Relaxed structures: TiSnS2Se2

In TiSnS2Se2, one Ti atom in 4 was replaced by Al or Nb. All runs used one cell of 24 atoms, in which the atoms and the lattice relaxed.

TiSnS2Se2 (P-3m1), relaxed in rVV10 (our DFT code):
{"group": "P-3m1", "cell": {"a": 3.698, "c": 11.854}, "sites": [["S", "2d", "1/3", "2/3", 0.8891], ["Se", "2d", "1/3", "2/3", 0.358], ["Sn", "1b", 0, 0, 0.5], ["Ti", "1a", 0, 0, 0]]}

TiSnS2Se2 (P-3m1), relaxed in HSE06+D3(BJ) (VASP):
{"group": "P-3m1", "cell": {"a": 3.582, "c": 11.496}, "sites": [["S", "2d", "1/3", "2/3", 0.8859], ["Se", "2d", "1/3", "2/3", 0.3584], ["Sn", "1b", 0, 0, 0.5], ["Ti", "1a", 0, 0, 0]]}

TiSnS2Se2 (P-3m1), relaxed in LDA (SIESTA):
{"group": "P-3m1", "cell": {"a": 3.599, "c": 11.436}, "sites": [["S", "2d", "1/3", "2/3", 0.1148], ["Se", "2d", "1/3", "2/3", 0.6468], ["Sn", "1b", 0, 0, 0.5], ["Ti", "1a", 0, 0, 0]]}

Al substituting for Ti in TiSnS2Se2 (P-3m1), 1 in 4, relaxed in r2SCAN+D3(BJ) (our DFT code):
{"group": "P-3m1", "cell": {"a": 7.294, "c": 11.629}, "sites": [["Al", "1a", 0, 0, 0], ["S", "2d", "1/3", "2/3", 0.8876], ["S", "6i", 0.1663, 0.3326, 0.1094], ["Se", "2d", "1/3", "2/3", 0.3595], ["Se", "6i", 0.1666, 0.3331, 0.6407], ["Sn", "1b", 0, 0, 0.5], ["Sn", "3f", 0, 0.5, 0.5], ["Ti", "3e", 0, 0.5, 0]]}

Al substituting for Ti in TiSnS2Se2 (P-3m1), 1 in 4, relaxed in rVV10 (our DFT code):
{"group": "P-3m1", "cell": {"a": 7.43, "c": 11.612}, "sites": [["Al", "1a", 0, 0, 0], ["S", "2d", "1/3", "2/3", 0.8867], ["S", "6i", 0.1668, 0.3335, 0.11], ["Se", "2d", "1/3", "2/3", 0.3554], ["Se", "6i", 0.1665, 0.3331, 0.6449], ["Sn", "1b", 0, 0, 0.5], ["Sn", "3f", 0, 0.5, 0.5], ["Ti", "3e", 0, 0.5, 0]]}

Al substituting for Ti in TiSnS2Se2 (P-3m1), 1 in 4, relaxed in LDA (SIESTA):
{"group": "P-3m1", "cell": {"a": 7.252, "c": 11.206}, "sites": [["Al", "1a", 0, 0, 0], ["S", "2d", "1/3", "2/3", 0.8834], ["S", "6i", 0.1674, 0.3348, 0.1136], ["Se", "2d", "1/3", "2/3", 0.3515], ["Se", "6i", 0.1665, 0.3331, 0.6489], ["Sn", "1b", 0, 0, 0.5], ["Sn", "3f", 0, 0.5, 0.5], ["Ti", "3e", 0, 0.5, 0]]}

Nb substituting for Ti in TiSnS2Se2 (P-3m1), 1 in 4, spin-polarized, relaxed in r2SCAN+D3(BJ) (our DFT code):
{"group": "P-3m1", "cell": {"a": 7.271, "c": 11.941}, "sites": [["Nb", "1a", 0, 0, 0], ["S", "2d", "1/3", "2/3", 0.8903], ["S", "6i", 0.168, 0.336, 0.1126], ["Se", "2d", "1/3", "2/3", 0.3633], ["Se", "6i", 0.1667, 0.3334, 0.6368], ["Sn", "1b", 0, 0, 0.5], ["Sn", "3f", 0, 0.5, 0.5], ["Ti", "3e", 0, 0.5, 0]]}

Nb substituting for Ti in TiSnS2Se2 (P-3m1), 1 in 4, spin-polarized, relaxed in rVV10 (our DFT code):
{"group": "P-3m1", "cell": {"a": 7.384, "c": 11.906}, "sites": [["Nb", "1a", 0, 0, 0], ["S", "2d", "1/3", "2/3", 0.8893], ["S", "6i", 0.1678, 0.3355, 0.1141], ["Se", "2d", "1/3", "2/3", 0.3584], ["Se", "6i", 0.1667, 0.3335, 0.6416], ["Sn", "1b", 0, 0, 0.5], ["Sn", "3f", 0, 0.5, 0.5], ["Ti", "3e", 0, 0.5, 0]]}

Nb substituting for Ti in TiSnS2Se2 (P-3m1), 1 in 4, spin-polarized, relaxed in LDA (SIESTA):
{"group": "P-3m1", "cell": {"a": 7.193, "c": 11.464}, "sites": [["Nb", "1a", 0, 0, 0], ["S", "2d", "1/3", "2/3", 0.8854], ["S", "6i", 0.1677, 0.3354, 0.1178], ["Se", "2d", "1/3", "2/3", 0.3538], ["Se", "6i", 0.1668, 0.3336, 0.6462], ["Sn", "1b", 0, 0, 0.5], ["Sn", "3f", 0, 0.5, 0.5], ["Ti", "3e", 0, 0.5, 0]]}
